Relaxed structures: CuGaAl

In CuGaAl, every Cu atom was replaced by Co or Au. Each began in the structure of CuGaAl, and the atoms and the lattice relaxed within its symmetry.

CuGaAl (F-43m), relaxed in optB86b-vdW (VASP):
{"group": "F-43m", "cell": {"a": 5.753}, "sites": [["Al", "4d", 0.25, 0.25, 0.75], ["Cu", "4b", 0, 0, 0.5], ["Ga", "4c", 0.25, 0.25, 0.25]]}

CuGaAl (F-43m), relaxed in r2SCAN (GPAW):
{"group": "F-43m", "cell": {"a": 5.732}, "sites": [["Al", "4c", 0.25, 0.25, 0.25], ["Cu", "4b", 0, 0, 0.5], ["Ga", "4d", 0.25, 0.25, 0.75]]}

CuGaAl (F-43m), relaxed in PBE (CP2K):
{"group": "F-43m", "cell": {"a": 5.804}, "sites": [["Al", "4d", 0.25, 0.25, 0.75], ["Cu", "4b", 0, 0, 0.5], ["Ga", "4c", 0.25, 0.25, 0.25]]}

CoGaAl (F-43m), relaxed in optB86b-vdW (VASP):
{"group": "F-43m", "cell": {"a": 5.619}, "sites": [["Al", "4c", 0.25, 0.25, 0.25], ["Co", "4b", 0, 0, 0.5], ["Ga", "4d", 0.25, 0.25, 0.75]]}

CoGaAl (F-43m), relaxed in r2SCAN (GPAW):
{"group": "F-43m", "cell": {"a": 5.618}, "sites": [["Al", "4d", 0.25, 0.25, 0.75], ["Co", "4b", 0, 0, 0.5], ["Ga", "4c", 0.25, 0.25, 0.25]]}

CoGaAl (F-43m), relaxed in PBE (CP2K):
{"group": "F-43m", "cell": {"a": 5.669}, "sites": [["Al", "4d", 0.25, 0.25, 0.75], ["Co", "4b", 0, 0, 0.5], ["Ga", "4c", 0.25, 0.25, 0.25]]}

AuGaAl (F-43m), relaxed in optB86b-vdW (VASP):
{"group": "F-43m", "cell": {"a": 6.06}, "sites": [["Al", "4c", 0.25, 0.25, 0.25], ["Au", "4b", 0, 0, 0.5], ["Ga", "4d", 0.25, 0.25, 0.75]]}

AuGaAl (F-43m), relaxed in PBE (CP2K):
{"group": "F-43m", "cell": {"a": 6.097}, "sites": [["Al", "4d", 0.25, 0.25, 0.75], ["Au", "4b", 0, 0, 0.5], ["Ga", "4c", 0.25, 0.25, 0.25]]}

AuGaAl (F-43m), held on the lattice of CuGaAl, relaxed in PBEsol (GPAW):
{"group": "F-43m", "cell": {"a": 5.729}, "sites": [["Al", "4d", 0.25, 0.25, 0.75], ["Au", "4b", 0, 0, 0.5], ["Ga", "4c", 0.25, 0.25, 0.25]]}

AuGaAl (F-43m), held on the lattice of CuGaAl, relaxed in optB86b-vdW (VASP):
{"group": "F-43m", "cell": {"a": 5.753}, "sites": [["Al", "4d", 0.25, 0.25, 0.75], ["Au", "4b", 0, 0, 0.5], ["Ga", "4c", 0.25, 0.25, 0.25]]}

AuGaAl (F-43m), held on the lattice of CuGaAl, relaxed in r2SCAN (GPAW):
{"group": "F-43m", "cell": {"a": 5.732}, "sites": [["Al", "4c", 0.25, 0.25, 0.25], ["Au", "4b", 0, 0, 0.5], ["Ga", "4d", 0.25, 0.25, 0.75]]}

AuGaAl (F-43m), held on the lattice of CuGaAl, relaxed in PBE (CP2K):
{"group": "F-43m", "cell": {"a": 5.804}, "sites": [["Al", "4c", 0.25, 0.25, 0.25], ["Au", "4b", 0, 0, 0.5], ["Ga", "4d", 0.25, 0.25, 0.75]]}
